TiMo2NbTe3Se5 (Pm)

This crystal was built from TiMo2NbSe8 (Pmm2; itself made from MoSe2 by substitution) by replacing 37.5% of the Se by Te in an ordered pattern.

How was it computed?
The geometry is from r2SCAN+rVV10 (VASP, 450 eV cutoff) under symmetry constraints. Values from rev-vdW-DF2 (VASP) follow a separate relaxation.

Computing times, on virtual CPUs of a shared Intel Xeon server
Method | k-points | One run
r2SCAN+rVV10 (VASP) | 9×3×6 | 3.3 min on 16 CPUs
rev-vdW-DF2 (VASP) | 9×3×6 | 3.4 min on 8 CPUs
mBEEF (VASP) | 9×3×6 | 5.2 min on 8 CPUs
One run is the wall time to compute the 12-atom cell from scratch, at fixed geometry with those k-points, plus any analysis of its bands, orbitals and charges, which differs between methods.

The density of states is a broadened average over interpolated bands, and can be 20% or more from the value at the Fermi level itself.

Where are the atoms?
data_TiMo2NbTe3Se5
_symmetry_space_group_name_H-M 'Pm'
_symmetry_Int_Tables_number 6
_cell_length_a 6.058
_cell_length_b 3.424
_cell_length_c 13.527
_cell_angle_alpha 90
_cell_angle_beta 90.88
_cell_angle_gamma 90
loop_
_atom_site_label
_atom_site_fract_x
_atom_site_fract_y
_atom_site_fract_z
Ti1 0.8568 0.5 0.4902
Se1 0.679 0 0.3792
Se2 0.8136 0.5 0.882
Te1 0.6858 0 0.634
Te2 0.8267 0.5 0.1458
Se3 0.1881 0.5 0.3737
Te3 0.3069 0 0.8636
Se4 0.1878 0.5 0.6132
Se5 0.3165 0 0.1189
Nb1 0.6526 0 0.0014
Mo1 0.3442 0 0.4955
Mo2 0.1421 0.5 0.0024

What is known of its stability?
Its r2SCAN+rVV10 energy of mixing from TiMo2NbSe8 and TiMo2NbTe8 in the Pmm2 structure is +16 meV/atom.

What does the calculation predict?
Property | r2SCAN+rVV10 | rev-vdW-DF2
Formation energy (eV/atom) | −0.691 | −0.615
Volume per atom (Å³) | 23.38 | 22.91
Density of states within 0.4 eV of E_F (states/eV per atom) | 0.61 | 0.65

It has no band gap in r2SCAN+rVV10.